Relaxed structures: La2Cu2P3

In La2Cu2P3, one P atom in 12 (8-fold site) was replaced by C, S or Sb. All runs used one cell of 28 atoms, in which the atoms and the lattice relaxed.

C substituting for P (8-fold site) in La2Cu2P3 (P-1), 1 in 12, relaxed in r2SCAN:
28
Lattice="7.6551 -2.0217 -0.0554 -0.0007 -8.0896 -0.0065 -0.7386 -2.0296 -9.0485" pbc="T T T"
P 4.996 -8.12 -8.683
P 5.005 -4.026 -8.658
Cu -0.391 -2.028 -7.757
Cu -0.381 -6.075 -7.734
La 2.252 -8.187 -7.566
Cu 5.087 -6.08 -7.552
La 2.281 -3.95 -7.538
Cu 4.852 -10.111 -7.381
P -0.429 -8.101 -6.416
P -0.426 -4.049 -6.395
C 3.435 -10.191 -5.702
P 3.25 -6.096 -5.638
La 5.509 -8.126 -5.189
La 5.48 -4.025 -5.191
La 1.425 -8.117 -3.963
La 1.435 -3.988 -3.991
P 3.701 -2.008 -3.865
P 3.657 -6.056 -3.448
P 7.311 -4.048 -2.755
P 7.399 -8.078 -2.734
Cu 1.889 -6.04 -1.595
La 4.741 -8.111 -1.524
La 4.691 -4.013 -1.484
Cu 7.334 -10.09 -1.365
Cu 7.351 -6.091 -1.35
Cu 1.442 -2.037 -1.269
P 1.954 -8.074 -0.447
P 1.97 -4.058 -0.357

C substituting for P (8-fold site) in La2Cu2P3 (P-1), 1 in 12, relaxed in PBEsol:
28
Lattice="7.5538 -2.0044 -0.0159 0.0024 -8.0089 -0.0015 -0.7717 -2.0037 -8.8409" pbc="T T T"
P 4.892 -8.04 -8.392
P 4.886 -3.979 -8.377
Cu -0.406 -5.998 -7.554
Cu -0.43 -2.01 -7.581
La 2.152 -8.098 -7.394
La 2.164 -3.908 -7.372
Cu 4.831 -6.013 -7.252
Cu 4.655 -10.01 -7.11
P -0.519 -8.01 -6.296
P -0.515 -4.004 -6.269
P 3.147 -6.022 -5.52
C 3.276 -10.076 -5.422
La 5.365 -8.042 -5.002
La 5.362 -3.98 -4.999
La 1.382 -8.027 -3.901
La 1.386 -3.969 -3.927
P 3.61 -1.996 -3.595
P 3.618 -5.997 -3.341
P 7.301 -8.001 -2.614
P 7.291 -4.012 -2.581
Cu 1.94 -5.982 -1.605
Cu 1.965 -2.021 -1.626
La 4.661 -8.029 -1.435
La 4.654 -3.985 -1.408
Cu 7.214 -9.998 -1.295
Cu 7.251 -6.022 -1.273
P 1.907 -8.015 -0.481
P 1.943 -3.994 -0.394

S substituting for P (8-fold site) in La2Cu2P3 (P-1), 1 in 12, relaxed in r2SCAN:
28
Lattice="7.571 -2.0146 -0.0266 0.0002 -8.0577 0.0022 -0.7581 -2.0121 -9.5141" pbc="T T T"
P 4.953 -8.049 -9.203
P 4.948 -4.034 -9.211
Cu 5.388 -6.038 -8.16
Cu 5.221 -10.074 -8.073
La 2.174 -8.058 -8.035
Cu -0.476 -6.069 -8.047
La 2.141 -4.021 -8.018
Cu -0.477 -1.989 -8.037
P -0.421 -8.06 -6.642
P -0.448 -4.017 -6.598
S 3.352 -10.073 -6.372
P 3.159 -6.038 -5.855
La 5.367 -8.092 -5.357
La 5.363 -3.982 -5.33
La 1.421 -8.088 -4.157
La 1.41 -4.005 -4.139
P 3.664 -6.046 -3.704
P 3.487 -2.013 -3.267
P 7.247 -8.066 -2.912
P 7.239 -4.026 -2.866
Cu 1.783 -2.011 -1.565
Cu 7.278 -10.113 -1.479
La 4.639 -8.072 -1.54
Cu 7.273 -5.999 -1.47
La 4.617 -4.019 -1.526
Cu 1.383 -6.045 -1.327
P 1.851 -8.063 -0.319
P 1.846 -4.023 -0.329

S substituting for P (8-fold site) in La2Cu2P3 (P-1), 1 in 12, relaxed in PBEsol:
28
Lattice="7.4949 -1.9973 0.0259 0.0004 -7.9879 0.0051 -0.8144 -1.9912 -9.1951" pbc="T T T"
P 4.827 -7.959 -8.776
P 4.814 -4.01 -8.784
La 2.086 -7.988 -7.755
Cu -0.518 -5.996 -7.818
Cu -0.525 -1.982 -7.823
Cu 4.983 -9.981 -7.668
La 2.053 -3.979 -7.742
Cu 4.84 -5.98 -7.525
P -0.493 -7.987 -6.443
P -0.539 -3.983 -6.435
S 3.185 -9.978 -6.044
P 3.121 -5.986 -5.697
La 5.283 -8.029 -5.112
La 5.269 -3.937 -5.101
La 1.391 -8.032 -4.032
La 1.371 -3.954 -4.029
P 3.549 -5.99 -3.471
P 3.513 -2 -3.178
P 7.214 -7.992 -2.711
P 7.179 -3.991 -2.695
Cu 1.827 -5.992 -1.618
Cu 1.815 -1.999 -1.555
La 4.609 -7.996 -1.441
La 4.581 -3.991 -1.425
Cu 7.198 -9.998 -1.329
Cu 7.196 -5.976 -1.33
P 1.855 -7.975 -0.379
P 1.848 -4.008 -0.379

Sb substituting for P (8-fold site) in La2Cu2P3 (P-1), 1 in 12, relaxed in r2SCAN:
28
Lattice="7.6804 -2.0644 0.0169 0.0006 -8.2551 0.0004 -0.8242 -2.0633 -9.2156" pbc="T T T"
P 4.901 -8.244 -8.783
P 4.909 -4.14 -8.787
Cu -0.552 -6.197 -7.933
Cu -0.523 -2.053 -7.905
La 2.066 -8.168 -7.819
La 2.061 -4.214 -7.821
Cu 5.164 -10.319 -7.696
Cu 4.956 -6.192 -7.584
P -0.498 -8.25 -6.464
P -0.532 -4.129 -6.523
Sb 3.162 -10.322 -5.787
P 3.218 -6.192 -5.705
La 5.549 -8.218 -5.154
La 5.557 -4.165 -5.157
La 1.355 -8.222 -3.982
La 1.374 -4.161 -3.959
P 3.666 -6.193 -3.497
P 3.643 -2.059 -3.311
P 7.374 -8.258 -2.668
P 7.385 -4.126 -2.695
Cu 1.863 -6.211 -1.6
Cu 1.886 -2.045 -1.629
La 4.731 -8.253 -1.414
La 4.753 -4.131 -1.438
Cu 7.369 -10.341 -1.273
Cu 7.326 -6.174 -1.303
P 1.898 -4.13 -0.486
P 1.932 -8.253 -0.404

Sb substituting for P (8-fold site) in La2Cu2P3 (P-1), 1 in 12, relaxed in PBEsol:
28
Lattice="7.5822 -2.0355 0.0123 0.0014 -8.1366 0.0003 -0.8083 -2.0337 -9.0849" pbc="T T T"
P 4.849 -8.122 -8.646
P 4.857 -4.085 -8.649
Cu -0.526 -6.115 -7.802
Cu -0.495 -2.016 -7.771
La 2.055 -8.042 -7.718
La 2.048 -4.163 -7.716
Cu 5.061 -10.172 -7.558
Cu 4.84 -6.104 -7.436
P -0.486 -8.134 -6.38
P -0.531 -4.067 -6.449
Sb 3.096 -10.173 -5.729
P 3.161 -6.104 -5.633
La 5.466 -8.103 -5.07
La 5.468 -4.103 -5.072
La 1.35 -8.103 -3.935
La 1.365 -4.102 -3.911
P 3.64 -6.106 -3.43
P 3.63 -2.029 -3.276
P 7.297 -8.144 -2.603
P 7.3 -4.065 -2.643
Cu 1.934 -6.125 -1.637
Cu 1.903 -2.012 -1.631
La 4.663 -8.135 -1.398
La 4.675 -4.072 -1.422
Cu 7.26 -10.192 -1.273
Cu 7.21 -6.087 -1.306
P 1.861 -4.072 -0.506
P 1.904 -8.133 -0.412
